Relaxed structures: MgLa2Pt2Al3

Films of MgLa2Pt2Al3 with (010) faces were cut to different thicknesses. Each has the bulk's composition, and bare surfaces. Indices refer to the conventional cell of the ordered crystal (Cm). The in-plane lattice was held at the bulk's, and all atoms relaxed.

MgLa2Pt2Al3 (Cm), relaxed in PBEsol:
{"group": "Cm", "cell": {"a": 10.509, "b": 4.338, "c": 7.321, "beta": 90.28}, "sites": [["Al", "2a", 0.2164, 0.5, 0.8203], ["Al", "2a", 0.2193, 0.5, 0.2039], ["Al", "2a", 0.4033, 0, 0.7046], ["La", "2a", 0.126, 0, 0.5107], ["La", "2a", 0.4976, 0.5, 0.9996], ["Mg", "2a", 0.4094, 0, 0.3134], ["Pt", "2a", 0.2735, 0, 0.0012], ["Pt", "2a", 0.3412, 0.5, 0.5213]]}

The (010) surface of MgLa2Pt2Al3 (Cm), 4.3 Å film, relaxed in r2SCAN:
16
Lattice="7.3219 0.0348 0 -0.003 11.1296 0 0 0 15.1678" pbc="T T F"
Mg 5.091 0.882 6.218
Al 2.108 0.907 6.474
La 3.542 4.381 6.599
Al 1.391 8.828 6.62
Pt 0.029 2.295 6.685
La 7.225 5.628 6.675
Al 5.779 8.792 6.746
Pt 3.564 7.525 6.943
Pt 3.566 1.961 8.225
Al 5.781 3.228 8.421
La 7.226 0.063 8.493
Al 1.392 3.263 8.548
Pt 0.028 7.86 8.483
La 3.54 9.946 8.568
Al 2.106 6.471 8.694
Mg 5.089 6.447 8.95

The (010) surface of MgLa2Pt2Al3 (Cm), 4.3 Å film, relaxed in PBEsol:
16
Lattice="7.3205 0.002 0 -0.05 10.5071 0 0 0 15.1678" pbc="T T F"
Mg 5.077 0.805 6.237
Al 2.135 0.834 6.452
Al 1.327 8.394 6.497
La 3.495 4.027 6.615
La 7.214 5.296 6.646
Pt 0.05 2.243 6.681
Al 5.754 8.273 6.669
Pt 3.505 7.05 6.802
Pt 3.53 1.796 8.366
La 7.239 0.043 8.522
Al 5.779 3.02 8.499
Pt 0.025 7.497 8.487
La 3.47 9.28 8.552
Al 1.352 3.141 8.671
Al 2.11 6.087 8.716
Mg 5.052 6.058 8.931

The (010) surface of MgLa2Pt2Al3 (Cm), 6.5 Å film, relaxed in r2SCAN:
24
Lattice="7.3219 0.0348 0 -0.003 11.1296 0 0 0 17.3356" pbc="T T F"
Mg 5.087 1.039 6.416
La 7.317 5.559 6.427
La 3.638 4.265 6.484
Al 1.301 8.55 6.605
Al 2.119 1.296 6.723
Pt 3.505 7.308 6.702
Al 5.755 8.623 6.714
Pt 7.303 2.641 6.8
La 7.229 0.053 8.668
Pt 3.618 1.958 8.668
Al 1.441 3.43 8.668
Al 5.802 3.355 8.668
Al 2.159 6.418 8.668
Mg 5.048 6.457 8.668
Pt 0.008 7.811 8.668
La 3.476 9.74 8.668
Pt 7.303 2.641 10.535
Al 2.119 1.296 10.612
Pt 3.505 7.308 10.633
Al 5.755 8.623 10.622
Al 1.301 8.55 10.731
Mg 5.087 1.039 10.92
La 3.638 4.265 10.851
La 7.317 5.559 10.908

The (010) surface of MgLa2Pt2Al3 (Cm), 6.5 Å film, relaxed in PBEsol:
24
Lattice="7.3205 0.002 0 -0.05 10.5071 0 0 0 17.3356" pbc="T T F"
Mg 5.074 0.821 6.359
La 0.014 5.283 6.42
La 3.615 3.958 6.474
Al 1.277 8.297 6.536
Al 2.086 1.008 6.66
Pt 3.446 6.921 6.678
Al 5.731 8.179 6.676
Pt 7.302 2.432 6.771
La 7.184 0.088 8.668
Pt 3.572 1.779 8.668
Al 1.424 3.234 8.668
Al 5.784 3.152 8.668
Al 2.137 6.029 8.668
Mg 5.034 6.072 8.668
Pt 0.015 7.464 8.668
La 3.435 9.151 8.668
Pt 7.302 2.432 10.565
Al 2.086 1.008 10.676
Pt 3.446 6.921 10.658
Al 5.731 8.179 10.66
Al 1.277 8.297 10.799
La 3.615 3.958 10.861
La 0.014 5.283 10.916
Mg 5.074 0.821 10.976

The (010) surface of MgLa2Pt2Al3 (Cm), 8.7 Å film, relaxed in r2SCAN:
32
Lattice="7.3219 0.0348 0 -0.003 11.1296 0 0 0 19.5034" pbc="T T F"
Mg 5.037 1.203 6.309
Al 2.136 1.436 6.53
La 7.287 5.484 6.594
Al 1.284 8.376 6.571
Al 5.854 8.442 6.628
Pt 7.28 2.627 6.726
La 3.588 4.378 6.658
Pt 3.55 7.276 6.725
La 7.297 0.036 8.447
La 3.567 9.741 8.489
Pt 3.536 1.814 8.609
Al 1.377 3.191 8.739
Al 5.788 3.189 8.716
Mg 5.062 6.595 8.823
Al 2.143 6.668 8.809
Pt 7.314 8.091 8.793
Mg 5.064 1.03 10.681
Al 2.145 1.103 10.695
Pt 7.315 2.526 10.71
Al 1.376 8.756 10.765
Al 5.786 8.754 10.788
Pt 3.535 7.378 10.895
La 3.568 4.177 11.015
La 7.296 5.601 11.056
Pt 3.552 1.711 12.779
Pt 7.278 8.191 12.778
La 3.586 9.943 12.846
Al 1.286 2.811 12.932
Al 5.856 2.877 12.876
La 7.286 11.049 12.909
Al 2.134 7 12.974
Mg 5.035 6.767 13.194

The (010) surface of MgLa2Pt2Al3 (Cm), 8.7 Å film, relaxed in PBEsol:
32
Lattice="7.3205 0.002 0 -0.05 10.5071 0 0 0 19.5034" pbc="T T F"
Mg 5.074 0.895 6.29
Al 2.118 1.067 6.531
La 7.286 5.247 6.528
Al 1.257 8.178 6.526
La 3.563 4.011 6.576
Al 5.79 8.103 6.6
Pt -0.009 2.408 6.708
Pt 3.472 6.906 6.672
La 7.273 0.067 8.539
Pt 3.523 1.708 8.626
La 3.518 9.161 8.55
Al 5.784 3.048 8.681
Al 1.364 3.11 8.717
Mg 5.015 6.147 8.749
Al 2.119 6.188 8.751
Pt -0.032 7.601 8.774
Pt -0.007 2.347 10.73
Al 2.144 0.935 10.752
Mg 5.04 0.894 10.755
Al 5.759 8.302 10.822
Al 1.339 8.364 10.787
Pt 3.498 6.961 10.877
La 3.543 3.907 10.953
La 7.248 5.321 10.964
Pt 3.497 1.652 12.831
Pt -0.034 7.661 12.795
Al 5.815 2.849 12.903
La 3.538 9.265 12.927
Al 1.282 2.924 12.977
Al 2.093 6.32 12.972
La 7.261 10.501 12.975
Mg 5.049 6.149 13.214

The (010) surface of MgLa2Pt2Al3 (Cm), 10.8 Å film, relaxed in r2SCAN:
40
Lattice="7.3219 0.0348 0 -0.003 11.1296 0 0 0 21.6711" pbc="T T F"
Mg 5.033 1.165 6.35
Al 2.159 1.367 6.586
La 7.259 5.428 6.595
Al 1.29 8.362 6.551
Al 5.857 8.471 6.619
Pt 7.301 2.567 6.745
La 3.564 4.366 6.7
Pt 3.572 7.311 6.654
La 7.285 0.042 8.553
La 3.562 9.771 8.579
Pt 3.542 1.806 8.685
Al 5.815 3.113 8.737
Al 2.164 6.743 8.714
Al 1.341 3.096 8.781
Mg 5.038 6.689 8.777
Pt 7.317 8.126 8.768
Mg 5.039 1.039 10.836
Al 2.161 1.126 10.836
Pt 7.304 2.56 10.836
La 3.591 4.217 10.836
La 0.021 5.613 10.836
Pt 3.485 7.418 10.836
Al 1.327 8.754 10.836
Al 5.802 8.756 10.836
Al 1.341 3.096 12.89
Al 5.815 3.113 12.934
Mg 5.038 6.689 12.895
Pt 7.317 8.126 12.903
Pt 3.542 1.806 12.986
Al 2.164 6.743 12.957
La 7.285 0.042 13.119
La 3.562 9.771 13.093
Pt 7.301 2.567 14.926
La 3.564 4.366 14.971
Pt 3.572 7.311 15.017
Al 2.159 1.367 15.085
La 7.259 5.428 15.076
Al 1.29 8.362 15.12
Al 5.857 8.471 15.052
Mg 5.033 1.165 15.321

The (010) surface of MgLa2Pt2Al3 (Cm), 10.8 Å film, relaxed in PBEsol:
40
Lattice="7.3205 0.002 0 -0.05 10.5071 0 0 0 21.6711" pbc="T T F"
Mg 5.077 0.859 6.298
Al 2.119 1.004 6.541
La 7.272 5.218 6.492
Al 1.288 8.185 6.526
La 3.549 3.981 6.575
Pt 3.497 6.913 6.622
Al 5.781 8.118 6.598
Pt 0.002 2.376 6.718
La 7.266 0.058 8.6
Pt 3.522 1.704 8.648
La 3.512 9.189 8.612
Al 5.807 3.016 8.682
Al 1.335 3.05 8.737
Al 2.134 6.239 8.667
Mg 5.004 6.19 8.714
Pt -0.034 7.617 8.742
Mg 5.028 0.928 10.836
Al 2.133 0.98 10.836
Pt 7.301 2.431 10.836
La 3.589 3.908 10.836
La -0.008 5.366 10.836
Pt 3.438 6.927 10.836
Al 5.749 8.28 10.836
Al 1.294 8.356 10.836
Al 1.335 3.05 12.935
Pt -0.034 7.617 12.93
Pt 3.522 1.704 13.023
Al 5.807 3.016 12.989
Al 2.134 6.239 13.005
Mg 5.004 6.19 12.957
La 7.266 0.058 13.071
La 3.512 9.189 13.059
Pt 0.002 2.376 14.953
Pt 3.497 6.913 15.049
Al 2.119 1.004 15.13
La 3.549 3.981 15.096
Al 5.781 8.118 15.073
Al 1.288 8.185 15.145
La 7.272 5.218 15.179
Mg 5.077 0.859 15.373
